Relaxed structures: In4P2AsSb

Biaxial strain was applied to In4P2AsSb in the (001) plane. Positive strain is tensile. The atoms and the rest of the lattice relaxed, so that the only stress is the imposed one.

In4P2AsSb (P-4m2), relaxed in PW91 (GPAW):
{"group": "P-4m2", "cell": {"a": 4.359, "c": 12.328}, "sites": [["As", "1c", 0.5, 0.5, 0.5], ["In", "2g", 0, 0.5, 0.1423], ["In", "2g", 0, 0.5, 0.6245], ["P", "2e", 0, 0, 0.2589], ["Sb", "1b", 0.5, 0.5, 0]]}

In4P2AsSb (P-4m2), relaxed in PBE+D3(BJ) (CP2K):
{"group": "P-4m2", "cell": {"a": 4.336, "c": 12.253}, "sites": [["As", "1c", 0.5, 0.5, 0.5], ["In", "2g", 0, 0.5, 0.1427], ["In", "2g", 0, 0.5, 0.6247], ["P", "2e", 0, 0, 0.259], ["Sb", "1b", 0.5, 0.5, 0]]}

In4P2AsSb (P-4m2), -1.5% biaxial strain in the (001) plane, relaxed in PBEsol (VASP):
{"group": "P-4m2", "cell": {"a": 4.244, "c": 12.384}, "sites": [["As", "1c", 0.5, 0.5, 0.5], ["In", "2g", 0, 0.5, 0.1424], ["In", "2g", 0, 0.5, 0.6245], ["P", "2e", 0, 0, 0.2588], ["Sb", "1b", 0.5, 0.5, 0]]}

In4P2AsSb (P-4m2), -1.5% biaxial strain in the (001) plane, relaxed in PW91 (GPAW):
{"group": "P-4m2", "cell": {"a": 4.293, "c": 12.521}, "sites": [["As", "1c", 0.5, 0.5, 0.5], ["In", "2g", 0, 0.5, 0.1421], ["In", "2g", 0, 0.5, 0.6246], ["P", "2e", 0, 0, 0.2587], ["Sb", "1b", 0.5, 0.5, 0]]}

In4P2AsSb (P-4m2), -1.5% biaxial strain in the (001) plane, relaxed in PBE+D3(BJ) (CP2K):
{"group": "P-4m2", "cell": {"a": 4.271, "c": 12.458}, "sites": [["As", "1c", 0.5, 0.5, 0.5], ["In", "2g", 0, 0.5, 0.1423], ["In", "2g", 0, 0.5, 0.6249], ["P", "2e", 0, 0, 0.2586], ["Sb", "1b", 0.5, 0.5, 0]]}

In4P2AsSb (P-4m2), -0.75% biaxial strain in the (001) plane, relaxed in PBEsol (VASP):
{"group": "P-4m2", "cell": {"a": 4.276, "c": 12.285}, "sites": [["As", "1c", 0.5, 0.5, 0.5], ["In", "2g", 0, 0.5, 0.1426], ["In", "2g", 0, 0.5, 0.6245], ["P", "2e", 0, 0, 0.259], ["Sb", "1b", 0.5, 0.5, 0]]}

In4P2AsSb (P-4m2), -0.75% biaxial strain in the (001) plane, relaxed in PW91 (GPAW):
{"group": "P-4m2", "cell": {"a": 4.326, "c": 12.426}, "sites": [["As", "1c", 0.5, 0.5, 0.5], ["In", "2g", 0, 0.5, 0.1422], ["In", "2g", 0, 0.5, 0.6245], ["P", "2e", 0, 0, 0.2588], ["Sb", "1b", 0.5, 0.5, 0]]}

In4P2AsSb (P-4m2), -0.75% biaxial strain in the (001) plane, relaxed in PBE+D3(BJ) (CP2K):
{"group": "P-4m2", "cell": {"a": 4.304, "c": 12.356}, "sites": [["As", "1c", 0.5, 0.5, 0.5], ["In", "2g", 0, 0.5, 0.1425], ["In", "2g", 0, 0.5, 0.6248], ["P", "2e", 0, 0, 0.2588], ["Sb", "1b", 0.5, 0.5, 0]]}

In4P2AsSb (P-4m2), +0.75% biaxial strain in the (001) plane, relaxed in PBEsol (VASP):
{"group": "P-4m2", "cell": {"a": 4.341, "c": 12.083}, "sites": [["As", "1c", 0.5, 0.5, 0.5], ["In", "2g", 0, 0.5, 0.1429], ["In", "2g", 0, 0.5, 0.6243], ["P", "2e", 0, 0, 0.2593], ["Sb", "1b", 0.5, 0.5, 0]]}

In4P2AsSb (P-4m2), +0.75% biaxial strain in the (001) plane, relaxed in PW91 (GPAW):
{"group": "P-4m2", "cell": {"a": 4.391, "c": 12.231}, "sites": [["As", "1c", 0.5, 0.5, 0.5], ["In", "2g", 0, 0.5, 0.1425], ["In", "2g", 0, 0.5, 0.6244], ["P", "2e", 0, 0, 0.259], ["Sb", "1b", 0.5, 0.5, 0]]}

In4P2AsSb (P-4m2), +0.75% biaxial strain in the (001) plane, relaxed in PBE+D3(BJ) (CP2K):
{"group": "P-4m2", "cell": {"a": 4.369, "c": 12.149}, "sites": [["As", "1c", 0.5, 0.5, 0.5], ["In", "2g", 0, 0.5, 0.1429], ["In", "2g", 0, 0.5, 0.6246], ["P", "2e", 0, 0, 0.2591], ["Sb", "1b", 0.5, 0.5, 0]]}

In4P2AsSb (P-4m2), +1.5% biaxial strain in the (001) plane, relaxed in PBEsol (VASP):
{"group": "P-4m2", "cell": {"a": 4.373, "c": 11.979}, "sites": [["As", "1c", 0.5, 0.5, 0.5], ["In", "2g", 0, 0.5, 0.1431], ["In", "2g", 0, 0.5, 0.6243], ["P", "2e", 0, 0, 0.2595], ["Sb", "1b", 0.5, 0.5, 0]]}

In4P2AsSb (P-4m2), +1.5% biaxial strain in the (001) plane, relaxed in PW91 (GPAW):
{"group": "P-4m2", "cell": {"a": 4.424, "c": 12.132}, "sites": [["As", "1c", 0.5, 0.5, 0.5], ["In", "2g", 0, 0.5, 0.1426], ["In", "2g", 0, 0.5, 0.6244], ["P", "2e", 0, 0, 0.2592], ["Sb", "1b", 0.5, 0.5, 0]]}

In4P2AsSb (P-4m2), +1.5% biaxial strain in the (001) plane, relaxed in r2SCAN (VASP):
{"group": "P-4m2", "cell": {"a": 4.392, "c": 12.024}, "sites": [["As", "1c", 0.5, 0.5, 0.5], ["In", "2g", 0, 0.5, 0.1428], ["In", "2g", 0, 0.5, 0.6239], ["P", "2e", 0, 0, 0.2597], ["Sb", "1b", 0.5, 0.5, 0]]}

In4P2AsSb (P-4m2), +1.5% biaxial strain in the (001) plane, relaxed in PBE+D3(BJ) (CP2K):
{"group": "P-4m2", "cell": {"a": 4.401, "c": 12.042}, "sites": [["As", "1c", 0.5, 0.5, 0.5], ["In", "2g", 0, 0.5, 0.1431], ["In", "2g", 0, 0.5, 0.6245], ["P", "2e", 0, 0, 0.2593], ["Sb", "1b", 0.5, 0.5, 0]]}

In4P2AsSb (P-4m2), +1.5% biaxial strain in the (001) plane, other dimensions held, relaxed in PBEsol (VASP):
{"group": "P-4m2", "cell": {"a": 4.373, "c": 12.184}, "sites": [["As", "1c", 0.5, 0.5, 0.5], ["In", "2g", 0, 0.5, 0.1426], ["In", "2g", 0, 0.5, 0.6243], ["P", "2e", 0, 0, 0.2592], ["Sb", "1b", 0.5, 0.5, 0]]}

In4P2AsSb (P-4m2), +1.5% biaxial strain in the (001) plane, other dimensions held, relaxed in PW91 (GPAW):
{"group": "P-4m2", "cell": {"a": 4.424, "c": 12.327}, "sites": [["As", "1c", 0.5, 0.5, 0.5], ["In", "2g", 0, 0.5, 0.1423], ["In", "2g", 0, 0.5, 0.6244], ["P", "2e", 0, 0, 0.259], ["Sb", "1b", 0.5, 0.5, 0]]}

In4P2AsSb (P-4m2), +1.5% biaxial strain in the (001) plane, other dimensions held, relaxed in PBE+D3(BJ) (CP2K):
{"group": "P-4m2", "cell": {"a": 4.401, "c": 12.253}, "sites": [["As", "1c", 0.5, 0.5, 0.5], ["In", "2g", 0, 0.5, 0.1426], ["In", "2g", 0, 0.5, 0.6246], ["P", "2e", 0, 0, 0.259], ["Sb", "1b", 0.5, 0.5, 0]]}
